PdCr2RuP4 (P-3m1)

The starting structure is that of CoMoP2 (P6_3/mmc), with Co replaced by equal parts of Ru and Pd and Mo replaced by Cr in one ordered arrangement.

How was it computed?
We optimised the atoms and lattice with plane-wave PBE in VASP, keeping the symmetry. For comparison we relaxed it with the machine-learned potential MACE-MPA-0.

Computing times, on virtual CPUs of a shared server
Method | k-points | One run
PBE (VASP) | 12×12×3 | 2.5 min on 1 CPU
revTPSS (VASP) | 12×12×3 | 4.4 min on 2 CPUs
MACE-MPA-0 | n/a | under 1 s on 1 CPU
One run is the wall time to compute the 8-atom cell from scratch, at fixed geometry with those k-points, plus any analysis of its bands, orbitals and charges, which differs between methods.

A machine-learned potential finds that this structure, once disturbed, distorts and gains at least 14 meV per atom. The density of states is a broadened average over interpolated bands, and can be 20% or more from the value at the Fermi level itself. The properties listed below are for a state with no moment on Cr. The formation energy's elemental references include orthorhombic P.

Where are the atoms?
The crystal is trigonal (P-3m1). Its primitive cell in POSCAR format:
PdCr2RuP4
1.0
-1.6727 2.8973 0
-1.6727 -2.8973 0
0 0 11.3263
P Cr Ru Pd
4 2 1 1
Direct
0.3333 0.6667 0.1396
0.6667 0.3333 0.8604
0.6667 0.3333 0.6298
0.3333 0.6667 0.3702
0 0 0.252
0 0 0.748
0 0 0.5
0 0 0

What does the calculation predict?
Method | Formation energy (eV/atom) | Volume per atom (Å³) | Bulk modulus (GPa) | Density of states at E_F (states/eV per atom)
PBE | −0.404 | 13.72 | n/a | 0.57
MACE-MPA-0 | −0.412 | 13.17 | 172 | n/a

It has no band gap in PBE, and the states at the Fermi level are mainly Cr d and Ru d.

What is known of its stability?
At 0 K, MACE-MPA-0 finds it unstable, with imaginary vibration in a supercell of 32 atoms (down to 102i cm⁻¹).